Dy2Ti3Ni7 (P-3m1)

The starting structure is that of Ti5Mn7 (P-3m1), with the Ti on one of its sites replaced by Dy, and Mn replaced by Ni.

VASP relaxed the atoms and the lattice in PBE, with PBE PAW potentials (Ti_pv, Ni_pv, Dy_3), a 520 eV cutoff, Gaussian smearing of 0.1 eV and 6×6×3 k-points along the computed cell's own vectors. The spins are collinear and spin–orbit coupling is left out, so no moment has an orbital part. An atom's moment is the part within a sphere round it, so the atoms' moments needn't add up to the cell's. In a test, a search of spin orders like the one below ended with antiparallel spins for three in four known antiferromagnets, and with parallel ones for seven in eight ferromagnets.

Computing times, on virtual CPUs of a shared Intel Xeon server
Method | k-points | Work | Runs | Total CPU time
PBE (VASP) | 6×6×3 | 1 cell of 12 atoms, relaxed | 6 | 5.3 h
A total includes any relaxation, mostly from another method's geometry, and further runs for band edges, spin states, other properties or references, whose cells and meshes can differ.

The 4f electrons of Dy are frozen in the core, as in Dy³⁺, so no computed moment includes theirs. By Hund's rules the free ion has 10 μB, from spin and orbit together, and a crystal's field can lower that. The PBE formation energy is against the pure elements, each relaxed by the same method, and has no fitted corrections. In a test on known compounds, such values lay typically 0.05 eV per atom from measured enthalpies, and over 0.18 in one case of ten. It doesn't show whether the crystal is stable against other compounds.

Property | Method and value
Net spin moment of the 12-atom cell, without the 4f electrons of Dy | PBE gives 0.15 μB
Formation energy | PBE gives −0.279 eV/atom
Volume | PBE gives 14.62 Å³ per atom

In PBE the state given has no atom with a moment of 0.1 μB or more, and no gap or one of under 0.1 eV. Its spins started with sizes of 1.5 μB on Ni. The crystal was first relaxed from a start with parallel spins, and two other patterns of signs were then tried at that geometry. The first state is the one given. The nearest other had no atom with a moment of 0.1 μB or more, with a net moment of 0.00 μB for this cell, and lay within 1 meV per atom of Ni of it, above or below. So small a difference leaves the true order open. The relaxation kept the symmetry of the atoms and their starting spins. Any distortions of under 0.02 Å were then averaged out.

The crystal is trigonal (P-3m1). Its 12-atom cell in JSON:
{"lattice_angstrom": [[5.0346, 0.0, 0.0], [-2.5173, 4.3601, 0.0], [0.0, 0.0, 7.9923]], "species": ["Ti", "Ti", "Ti", "Ni", "Ni", "Ni", "Ni", "Ni", "Ni", "Ni", "Dy", "Dy"], "fractional": [[0.3333, 0.6667, 0.0241], [0.6667, 0.3333, 0.9759], [0.0, 0.0, 0.5], [0.6649, 0.8324, 0.7594], [0.1676, 0.8324, 0.7594], [0.1676, 0.3351, 0.7594], [0.3351, 0.1676, 0.2406], [0.8324, 0.1676, 0.2406], [0.8324, 0.6649, 0.2406], [0.0, 0.0, 0.0], [0.6667, 0.3333, 0.5912], [0.3333, 0.6667, 0.4088]]}

Spin moments in μB, without the 4f electrons of Dy, in the same order of atoms:
PBE: 0.06 0.06 −0.02 0.00 0.00 0.00 0.00 0.00 0.00 0.01 0.00 0.00